Orthorhombic Ca4RhSn3 from first principles

Ca4RhSn3 was derived from Ca4RhGa3 (Pmm2) by replacing Ga by Sn.

Method
VASP relaxed the cell in r2SCAN, with PBE PAW potentials (Ca_sv, Rh_pv, Sn_d), a 450 eV cutoff, Gaussian smearing of 0.1 eV. A copy was also relaxed with PBEsol (GPAW) and the machine-learned potential SevenNet-l3i5.

Computing times, on virtual CPUs of a shared AMD EPYC server
Method | k-points | One run
r2SCAN (VASP) | 10×10×4 | not given
r2SCAN (GPAW) | 10×10×4 | 23 min on 8 CPUs
PBEsol (GPAW) | 10×10×4 | 6.1 min on 8 CPUs
LAK (VASP) | 10×10×4 | not given
r2SCAN-L (VASP) | 10×10×4 | not given
SevenNet-l3i5 | n/a | under 1 s on 1 CPU
One run is the wall time to compute the 8-atom cell from scratch, at fixed geometry with those k-points, plus any analysis of its bands, orbitals and charges, which differs between methods.

The density of states is a broadened average over interpolated bands, and can be 20% or more from the value at the Fermi level itself.

Structure
data_Ca4RhSn3
_symmetry_space_group_name_H-M 'Pmm2'
_symmetry_Int_Tables_number 25
_cell_length_a 4.398
_cell_length_b 4.69
_cell_length_c 11.175
_cell_angle_alpha 90
_cell_angle_beta 90
_cell_angle_gamma 90
loop_
_atom_site_label
_atom_site_fract_x
_atom_site_fract_y
_atom_site_fract_z
Ca1 0 0 0.0061
Ca2 0.5 0 0.7051
Ca3 0 0.5 0.4669
Ca4 0.5 0.5 0.2094
Sn1 0.5 0 0.4066
Sn2 0 0.5 0.7577
Sn3 0.5 0.5 0.9266
Rh1 0 0 0.2821

Properties
Property | Method and value
Formation energy (eV/atom) | r2SCAN gives −0.645, PBEsol gives −0.595, SevenNet-l3i5 gives −0.588
Volume per atom (Å³) | r2SCAN gives 28.81, PBEsol gives 27.80, SevenNet-l3i5 gives 28.99
Bulk modulus (GPa) | SevenNet-l3i5 gives 37
Density of states at E_F (states/eV per atom) | r2SCAN gives 0.51, PBEsol gives 0.57

It has no band gap in r2SCAN, and the states at the Fermi level are mainly Rh d and Sn p.

Stability
At 0 K, SevenNet-l3i5 finds no imaginary vibration in a supercell of 64 atoms.